Relaxed structures: MgGeO3

One point defect at a time was put into MgGeO3: O vacancy (2-fold site); O vacancy (4-fold site); Mg vacancy. The perfect cell has 30 atoms. Its lattice was held, and the atoms relaxed.

A neutral O vacancy (2-fold site) in MgGeO3 (Cmcm), 30-atom cell, relaxed in PBEsol (VASP):
29
Lattice="4.2303 4.6818 0 -4.2303 4.6818 0 0 0 6.9401" pbc="T T T"
Ge 1.41 4.617 0.017
O -2.82 3.303 0.426
O -0.023 3.433 0.405
O 2.843 3.433 0.405
Mg -1.411 2.232 1.591
Mg 0.001 6.914 1.591
O 1.41 5.444 1.748
O 0.037 0.82 1.761
O -1.447 5.502 1.761
Mg 1.41 2.301 1.978
O -2.82 3.483 3.025
O 0.013 3.458 3.07
O 2.808 3.458 3.07
Ge -1.417 4.666 3.467
Ge 1.41 4.739 3.491
Ge 0.007 9.348 3.467
O -0.013 5.917 3.903
O 2.833 5.917 3.903
O -2.82 5.94 4.004
Mg -0.054 2.477 5.064
Mg -1.356 7.159 5.064
O -1.439 3.887 5.183
O 1.41 3.876 5.208
O 0.029 8.569 5.183
Mg 1.41 7.089 5.351
O 0.005 5.896 6.536
O 2.815 5.896 6.536
Ge -4.136 4.722 6.917
Ge -1.505 4.722 6.917

A neutral O vacancy (4-fold site) in MgGeO3 (Cmcm), 30-atom cell, relaxed in PBEsol (VASP):
29
Lattice="4.2303 4.6818 0 -4.2303 4.6818 0 0 0 6.9401" pbc="T T T"
Ge 1.394 4.819 0.198
O 0.074 3.486 0.289
O 2.714 3.486 0.289
O -2.836 3.466 0.395
O -0.012 0.797 1.692
Mg 1.394 2.283 1.655
O -1.43 5.479 1.692
O 1.394 5.467 1.877
Mg -1.44 2.208 1.98
Mg -0.002 6.89 1.98
O -0.096 3.438 2.967
O 2.884 3.438 2.967
O -2.836 3.46 3.067
Ge -1.42 4.705 3.44
Ge 4.208 4.705 3.44
Ge 1.394 4.518 3.788
O -2.836 5.939 3.849
O -0.101 5.959 3.917
O 2.889 5.959 3.917
Mg -0.048 2.381 5.21
O -1.397 3.904 5.186
Mg -1.394 7.063 5.21
Mg 1.394 7.127 5.19
O -0.045 8.586 5.186
O -2.836 5.931 6.472
O 0.01 5.933 6.522
O 2.778 5.933 6.522
Ge -1.422 4.671 6.921
Ge 4.21 4.671 6.921

A neutral Mg vacancy in MgGeO3 (Cmcm), 30-atom cell, spin-polarized, relaxed in PBEsol (VASP):
{"group": "Amm2", "cell": {"a": 6.94, "b": 8.461, "c": 9.364}, "sites": [["Ge", "4c", 0.2404, 0, 0.3266], ["Ge", "8f", 0.2523, 0.1661, 0.8325], ["Mg", "2b", 0.5, 0, 0.5868], ["Mg", "4d", 0, 0.1878, 0.5772], ["Mg", "4e", 0.5, 0.1688, 0.0975], ["O", "2a", 0, 0, 0.4203], ["O", "2b", 0.5, 0, 0.2511], ["O", "4c", 0.1918, 0, 0.7033], ["O", "4c", 0.3294, 0, 0.9646], ["O", "4d", 0, 0.1594, 0.9129], ["O", "4e", 0.5, 0.163, 0.7488], ["O", "8f", 0.194, 0.1726, 0.2041], ["O", "8f", 0.3091, 0.1685, 0.4651]]}
